Relaxed structures: GeSiO4

In GeSiO4, one O atom in 16 (site 1 of 2) was replaced by N or P. All runs used one cell of 24 atoms, in which the atoms and the lattice relaxed.

N substituting for O (site 1 of 2) in GeSiO4 (C2221), 1 in 16, spin-polarized, relaxed in PBE (VASP):
24
Lattice="7.2378 0.0234 -0.0258 -0.0234 -7.2094 0.0056 -3.5817 3.5985 -7.0712" pbc="T T T"
Ge -2.225 -3.607 -7.055
N 0.33 -1.428 -6.765
O -3.264 2.266 -6.654
O 2.367 0.454 -5.676
O -1.332 -3.21 -5.592
Si -0.028 -2.261 -5.284
Si 3.653 1.402 -5.344
O -2.293 0.431 -4.965
O 1.262 -3.209 -4.945
O 3.328 -4.905 -4.006
O -0.334 -1.322 -3.983
Ge 2.253 -3.603 -3.541
Ge -1.385 0.012 -3.525
O 3.269 -2.242 -3.107
O -0.326 1.334 -3.075
O 4.885 -0.391 -2.155
O 1.316 -4.053 -2.134
Si 0.011 -4.967 -1.758
Si 3.613 -1.352 -1.778
O 6.011 -3.94 -1.422
O 2.332 -0.405 -1.403
O 3.961 -2.24 -0.451
O 0.322 -5.855 -0.419
Ge 4.999 -3.599 -0.019

P substituting for O (site 1 of 2) in GeSiO4 (C2221), 1 in 16, spin-polarized, relaxed in PBE (VASP):
24
Lattice="7.3682 0.1312 -0.0933 -0.1312 -7.3647 0.0928 -3.526 3.7087 -7.1873" pbc="T T T"
Ge -2.149 3.69 -7.135
O -3.26 2.391 -6.743
O 2.576 0.625 -5.8
O -1.384 -3.326 -5.554
Si 3.838 1.614 -5.498
Si -0.11 -2.317 -5.234
O -2.186 0.592 -5.086
O 1.205 -3.207 -4.84
O 3.405 -4.857 -4.074
O -0.46 -1.341 -3.967
Ge -1.456 0.059 -3.579
Ge 2.255 -3.667 -3.506
O 3.259 -2.321 -3.013
O -0.364 1.304 -3.012
O 4.717 -0.175 -2.448
O 1.383 -4.341 -2.151
Si 3.67 -1.274 -1.83
Si 0.011 -5.107 -1.693
O 6.301 -3.808 -1.429
O 2.323 -0.473 -1.352
O 4.345 -1.968 -0.521
O 0.293 -5.978 -0.325
P 3.672 -5.163 -0.106
Ge 5.186 -3.472 -0.077
